Relaxed structures: YSc2O4

One point defect at a time was put into YSc2O4: O vacancy (next to 4 Sc); Sc-on-Y antisite; O interstitial. The perfect cell has 42 atoms. Its lattice was held, and the atoms relaxed.

YSc2O4 (Cmcm), relaxed in r2SCAN:
{"group": "Cmcm", "cell": {"a": 3.12, "b": 10.331, "c": 10.294}, "sites": [["O", "4a", 0, 0, 0], ["O", "4c", 0, 0.461, 0.25], ["O", "8f", 0, 0.2738, 0.6148], ["Sc", "8f", 0, 0.3712, 0.0689], ["Y", "4c", 0, 0.1206, 0.25]]}

YSc2O4 (Cmcm), relaxed in PBEsol:
{"group": "Cmcm", "cell": {"a": 3.1, "b": 10.272, "c": 10.225}, "sites": [["O", "4a", 0, 0, 0], ["O", "4c", 0, 0.4609, 0.25], ["O", "8f", 0, 0.2734, 0.6151], ["Sc", "8f", 0, 0.371, 0.069], ["Y", "4c", 0, 0.1207, 0.25]]}

A neutral O vacancy (next to 4 Sc) in YSc2O4 (Cmcm), 42-atom cell, relaxed in r2SCAN:
{"group": "C2/m", "cell": {"a": 10.331, "b": 9.359, "c": 10.294, "beta": 90.0}, "sites": [["O", "2c", 0, 0, 0.5], ["O", "4g", 0, 0.3315, 0], ["O", "4h", 0, 0.334, 0.5], ["O", "4i", 0.0384, 0.5, 0.7498], ["O", "4i", 0.2263, 0.5, 0.3854], ["O", "4i", 0.228, 0.5, 0.1142], ["O", "8j", 0.04, 0.1697, 0.748], ["O", "8j", 0.227, 0.1679, 0.3852], ["O", "8j", 0.2288, 0.1695, 0.1173], ["Sc", "4i", 0.1289, 0.5, 0.9308], ["Sc", "4i", 0.1296, 0.5, 0.5696], ["Sc", "8j", 0.1286, 0.1666, 0.5685], ["Sc", "8j", 0.1302, 0.1672, 0.9328], ["Y", "4i", 0.1173, 0, 0.2464], ["Y", "8j", 0.1201, 0.3321, 0.2505]]}

A neutral O vacancy (next to 4 Sc) in YSc2O4 (Cmcm), 42-atom cell, relaxed in PBEsol:
{"group": "C2/m", "cell": {"a": 10.272, "b": 9.299, "c": 10.225, "beta": 90.0}, "sites": [["O", "2c", 0, 0, 0.5], ["O", "4g", 0, 0.3318, 0], ["O", "4h", 0, 0.3338, 0.5], ["O", "4i", 0.0392, 0.5, 0.7499], ["O", "4i", 0.2265, 0.5, 0.3851], ["O", "4i", 0.228, 0.5, 0.1148], ["O", "8j", 0.0402, 0.169, 0.7486], ["O", "8j", 0.2273, 0.1678, 0.3848], ["O", "8j", 0.2283, 0.1689, 0.1174], ["Sc", "4i", 0.1293, 0.5, 0.9309], ["Sc", "4i", 0.1298, 0.5, 0.5696], ["Sc", "8j", 0.129, 0.1666, 0.5688], ["Sc", "8j", 0.1312, 0.1682, 0.932], ["Y", "4i", 0.1178, 0, 0.2471], ["Y", "8j", 0.1199, 0.3323, 0.2506]]}

A neutral Sc-on-Y antisite in YSc2O4 (Cmcm), 42-atom cell, relaxed in r2SCAN:
{"group": "Amm2", "cell": {"a": 10.294, "b": 9.359, "c": 10.331}, "sites": [["O", "2a", 0, 0, 0.7948], ["O", "2b", 0.5, 0, 0.8694], ["O", "4c", 0.1355, 0, 0.0597], ["O", "4c", 0.2406, 0, 0.3382], ["O", "4c", 0.3652, 0, 0.6071], ["O", "4d", 0, 0.1689, 0.2938], ["O", "4e", 0.5, 0.1569, 0.366], ["O", "8f", 0.1359, 0.1672, 0.5604], ["O", "8f", 0.2528, 0.1664, 0.8331], ["O", "8f", 0.367, 0.163, 0.1085], ["Sc", "2b", 0.5, 0, 0.2065], ["Sc", "4c", 0.1822, 0, 0.7047], ["Sc", "4c", 0.3228, 0, 0.9652], ["Sc", "8f", 0.182, 0.166, 0.2051], ["Sc", "8f", 0.3199, 0.1648, 0.4608], ["Y", "2a", 0, 0, 0.4515], ["Y", "4d", 0, 0.1665, 0.9549], ["Y", "4e", 0.5, 0.1712, 0.7136]]}

A neutral Sc-on-Y antisite in YSc2O4 (Cmcm), 42-atom cell, relaxed in PBEsol:
{"group": "Amm2", "cell": {"a": 10.225, "b": 9.299, "c": 10.272}, "sites": [["O", "2a", 0, 0, 0.7948], ["O", "2b", 0.5, 0, 0.87], ["O", "4c", 0.1352, 0, 0.0601], ["O", "4c", 0.2401, 0, 0.3388], ["O", "4c", 0.3656, 0, 0.6069], ["O", "4d", 0, 0.1691, 0.2935], ["O", "4e", 0.5, 0.1557, 0.3653], ["O", "8f", 0.1357, 0.1673, 0.5607], ["O", "8f", 0.2532, 0.1666, 0.8329], ["O", "8f", 0.3675, 0.1626, 0.1082], ["Sc", "2b", 0.5, 0, 0.2062], ["Sc", "4c", 0.182, 0, 0.7045], ["Sc", "4c", 0.3223, 0, 0.9649], ["Sc", "8f", 0.1819, 0.166, 0.205], ["Sc", "8f", 0.3203, 0.1649, 0.4612], ["Y", "2a", 0, 0, 0.4514], ["Y", "4d", 0, 0.1665, 0.9551], ["Y", "4e", 0.5, 0.1709, 0.7136]]}

A neutral O interstitial in YSc2O4 (Cmcm), 42-atom cell, relaxed in r2SCAN:
43
Lattice="4.6793 -5.1656 0 -4.6793 -5.1656 0 0 0 -10.2936" pbc="T T T"
Sc -3.128 -6.5 -9.61
Sc 0 -6.526 -9.629
Sc 3.128 -6.5 -9.61
O -1.661 -8.085 -9.151
O 1.661 -8.085 -9.151
O 0 -4.639 -9.046
O 0 -2.391 -9.005
Y 0 -8.927 -7.672
O -3.113 -5.517 -7.737
O 3.113 -5.517 -7.737
Y -1.535 -3.979 -7.661
Y 1.535 -3.979 -7.661
O 0 -6.443 -7.601
O -1.624 -8.036 -6.256
O 1.624 -8.036 -6.256
O 0 -2.836 -6.309
Sc -3.13 -6.497 -5.877
Sc 3.13 -6.497 -5.877
Sc 0 -6.556 -5.714
O 0 -10.318 -5.194
O -1.55 -5.164 -5.19
O 1.55 -5.164 -5.19
Sc -3.116 -3.852 -4.431
Sc 3.116 -3.852 -4.431
Sc 0 -3.831 -4.431
O -1.549 -2.342 -3.957
O 1.549 -2.342 -3.957
O 0 -7.566 -3.884
O -3.157 -4.804 -2.63
O 0 -4.755 -2.611
O 3.157 -4.804 -2.63
Y -1.564 -6.395 -2.495
Y 1.564 -6.395 -2.495
Y 0 -1.297 -2.54
O 0 -7.618 -1.197
O -1.517 -2.454 -1.188
O 1.517 -2.454 -1.188
Sc -3.111 -3.871 -0.777
Sc 3.111 -3.871 -0.777
Sc 0 -3.906 -0.621
O -1.666 -5.402 -0.397
O 1.666 -5.402 -0.397
O 0 -0.047 -0.137

A neutral O interstitial in YSc2O4 (Cmcm), 42-atom cell, relaxed in PBEsol:
43
Lattice="4.6494 -5.1358 0 -4.6494 -5.1358 0 0 0 -10.2246" pbc="T T T"
Sc 0 -6.494 -9.572
Sc -3.106 -6.474 -9.542
Sc 3.106 -6.474 -9.542
O -1.646 -8.04 -9.082
O 1.646 -8.04 -9.082
O 0 -4.607 -9.003
O 0 -2.381 -8.92
O -3.1 -5.488 -7.683
O 3.1 -5.488 -7.683
Y 0 -8.881 -7.616
O 0 -6.378 -7.553
Y -1.521 -3.966 -7.601
Y 1.521 -3.966 -7.601
O 0 -2.807 -6.263
O -1.612 -7.978 -6.22
O 1.612 -7.978 -6.22
Sc -3.11 -6.459 -5.839
Sc 3.11 -6.459 -5.839
Sc 0 -6.509 -5.674
O 0 -10.253 -5.164
O -1.545 -5.125 -5.162
O 1.545 -5.125 -5.162
Sc -3.097 -3.822 -4.402
Sc 0 -3.802 -4.402
Sc 3.097 -3.822 -4.402
O 0 -7.524 -3.853
O -1.54 -2.328 -3.925
O 1.54 -2.328 -3.925
O -3.136 -4.774 -2.614
O 3.136 -4.774 -2.614
O 0 -4.729 -2.596
Y -1.555 -6.361 -2.479
Y 1.555 -6.361 -2.479
Y 0 -1.286 -2.516
O 0 -7.585 -1.194
O -1.51 -2.447 -1.182
O 1.51 -2.447 -1.182
Sc -3.091 -3.853 -0.769
Sc 3.091 -3.853 -0.769
Sc 0 -3.884 -0.63
O -1.655 -5.378 -0.399
O 1.655 -5.378 -0.399
O 0 -0.061 -0.145
